Trigonal Au2ZnGa2 from first principles

Au2ZnGa2 was modelled from Pt2ZnGa2 (P-3m1) by replacing Pt by Au.

The geometry is from r2SCAN (our DFT code, 500 eV cutoff) under symmetry constraints. Values from the hybrid HSE06 (our DFT code) follow a separate relaxation.

Computing times, on virtual CPUs of a shared AMD EPYC server
Method | k-points | One run
r2SCAN (our DFT code) | 10×10×7 | 47 s on 1 CPU
r2SCAN+D3(BJ)-ATM+SOC (our DFT code) | 10×10×7 | 71 s on 1 CPU
MS0 (VASP) | 10×10×7 | not given
HSE06 (our DFT code) | 8×8×6 | 44 s on 4 CPUs
HSE12s (our DFT code) | 8×8×6 | 50 s on 4 CPUs
One run is the wall time to compute the 5-atom cell from scratch, at fixed geometry with those k-points, plus any analysis of its bands, orbitals and charges, which differs between methods.

The plasma energy is the unscreened one, from the bands' slopes on the Fermi surface, which was sampled on a fine grid of its own, and not on the k-mesh. It is not the plasmon's energy, which is shifted by transitions between bands. Among metals that have been measured, Drude fits to optical data mostly come within 10% of such values for simple and noble metals. They are up to about 40% lower for transition metals and their compounds, and lower still for strongly correlated ones. The mean over directions is a root mean square. Spin-orbit coupling can matter with Au: in tests on metals with 5d elements, it lowered the plasma energy by 5% typically and 17% at most. The product ρλ of resistivity and mean free path follows from the Fermi surface alone, which was sampled on a fine grid of its own, and not on the k-mesh. It assumes one mean free path λ for all electrons, and gives neither ρ nor λ by itself. The smaller it is, the less resistivity a thin film's or wire's surfaces add. As a guide to real films it is rough: among metals that have been measured, fits to resistivity against thickness match it for some, and are larger for most, at times tenfold. The mean over directions is a harmonic one. Spin-orbit coupling can matter with Au: in tests on W and Pt, it raised ρλ by 10 to 25%. HSE06 tends to make a metal's bands too wide and its moments too large, so a GGA is often nearer to measurement.

The crystal is trigonal (P-3m1). Its primitive cell in POSCAR format:
Au2ZnGa2
1.0
4.4142 0 0
-2.2071 3.8228 0
0 0 5.2858
Zn Ga Au
1 2 2
Direct
0 0 0
0.3333 0.6667 0.6636
0.6667 0.3333 0.3364
0.3333 0.6667 0.1819
0.6667 0.3333 0.8181

Method | Formation energy (eV/atom) | Volume per atom (Å³) | Drude plasma energy (mean over directions), in eV | Resistivity times mean free path, ρλ (mean over directions), in 10⁻¹⁶ Ω m²
r2SCAN | −0.167 | 17.84 | 6.24 | 13.6
HSE06 | −0.200 | 17.96 | n/a | n/a

It has no band gap in r2SCAN. It has none in HSE06 or HSE12s either.

At 0 K, r2SCAN finds no imaginary vibration at the zone centre, though PBEsol in our DFT code finds an imaginary vibration in a supercell of 160 atoms, which may only come from too few k-points.